VZrTiC3 (I4mm)

This crystal was derived from VZrTaC3 (I4mm; itself made from TaC by substitution) by replacing Ta by Ti.

We optimised the atoms and lattice with plane-wave r2SCAN in our DFT code, keeping the symmetry. For comparison we relaxed it with PBEsol (our DFT code).

Computing times, on virtual CPUs of a shared Intel Xeon (Granite Rapids) server
Method | k-points | One run
r2SCAN (our DFT code) | 11×11×11 | 91 s on 1 CPU
PBEsol (our DFT code) | 11×11×11 | 42 s on 1 CPU
SCAN (VASP) | 11×11×11 | not given
One run is the wall time to compute the 6-atom cell from scratch, at fixed geometry with those k-points, plus any analysis of its bands, orbitals and charges, which differs between methods.

The formation energy's elemental references include diamond-cubic C. The plasma energy is the unscreened one, from the bands' slopes on the Fermi surface, which was sampled on a fine grid of its own, and not on the k-mesh. It is not the plasmon's energy, which is shifted by transitions between bands. Among metals that have been measured, Drude fits to optical data mostly come within 10% of such values for simple and noble metals. They are up to about 40% lower for transition metals and their compounds, and lower still for strongly correlated ones. The mean over directions is a root mean square. The product ρλ of resistivity and mean free path follows from the Fermi surface alone, which was sampled on a fine grid of its own, and not on the k-mesh. It assumes one mean free path λ for all electrons, and gives neither ρ nor λ by itself. The smaller it is, the less resistivity a thin film's or wire's surfaces add. As a guide to real films it is rough: among metals that have been measured, fits to resistivity against thickness match it for some, and are larger for most, at times tenfold. The mean over directions is a harmonic one.

The crystal is tetragonal (I4mm). Its primitive cell in fractional coordinates:
a, b, c = 3.142, 3.142, 6.935 Å; α, β, γ = 103.09°, 76.91°, 90°
C 0.8301 0.1699 0.3397
C 0.1611 0.8389 0.6778
C 0.5092 0.4908 0.9815
V 0.662 0.338 0.676
Zr 0.3325 0.6675 0.335
Ti 0.005 0.995 0.9899

Property | Method and value
Formation energy (eV/atom) | r2SCAN gives −0.759, PBEsol gives −0.660
Volume per atom (Å³) | r2SCAN gives 10.81, PBEsol gives 10.54
Drude plasma energy (mean over directions), in eV | r2SCAN gives 4.30, PBEsol gives 4.30
Resistivity times mean free path, ρλ (mean over directions), in 10⁻¹⁶ Ω m² | r2SCAN gives 12.7, PBEsol gives 12.0

It has no band gap in r2SCAN, and the states at the Fermi level are mainly V d and C p.

At 0 K, PBEsol finds an imaginary vibration in a supercell of 162 atoms, which may only come from too few k-points.